Relaxed structures: ZrNbS3Te

In ZrNbS3Te, one Zr atom in 4 was replaced by Al or Sc. All runs used one cell of 24 atoms, in which the atoms and the lattice relaxed.

Al substituting for Zr in ZrNbS3Te (P3m1), 1 in 4, relaxed in PBE+D3(BJ) (VASP):
24
Lattice="3.4776 -5.9006 0.0352 3.4062 5.8594 -0.1368 -0.1894 -0.185 12.8085" pbc="T T T"
S 5.108 -1.052 1.75
S 1.665 -1.043 1.828
S 3.367 1.879 1.754
S 3.42 -3.969 1.871
Nb 3.427 -0.057 3.305
Nb 1.693 2.922 3.292
Nb 3.426 -5.948 3.404
Nb 1.686 -2.985 3.394
S 5.156 -1.015 4.825
S 3.404 1.924 4.801
S 3.456 -3.942 4.883
S 1.708 -0.99 4.876
S 3.6 -0.063 7.463
S 4.996 2.767 7.638
S 5.039 -3.001 7.829
S 3.353 -5.815 7.87
Al 1.767 -0.961 8.316
Zr 3.261 1.74 9.128
Zr 5.152 -1.032 9.331
Zr 3.276 -3.835 9.494
Te 2.681 -0.749 10.806
Te 1.77 2.736 11.452
Te 4.904 2.162 11.632
Te 6.5 -0.081 11.675

Sc substituting for Zr in ZrNbS3Te (P3m1), 1 in 4, relaxed in PBE+D3(BJ) (VASP):
{"group": "P3m1", "cell": {"a": 6.85, "c": 12.507}, "sites": [["Nb", "1c", "2/3", "1/3", 0.261], ["Nb", "3d", 0.1671, 0.3342, 0.2624], ["S", "1a", 0, 0, 0.1402], ["S", "1a", 0, 0, 0.3827], ["S", "1c", "2/3", "1/3", 0.6001], ["S", "3d", 0.0003, 0.5002, 0.1393], ["S", "3d", 0.1673, 0.3347, 0.6003], ["S", "3d", 0.5004, 0.0009, 0.3824], ["Sc", "1a", 0, 0, 0.7162], ["Te", "1c", "2/3", "1/3", 0.8962], ["Te", "3d", 0.1655, 0.3309, 0.8973], ["Zr", "3d", 0.0022, 0.5011, 0.7195]]}
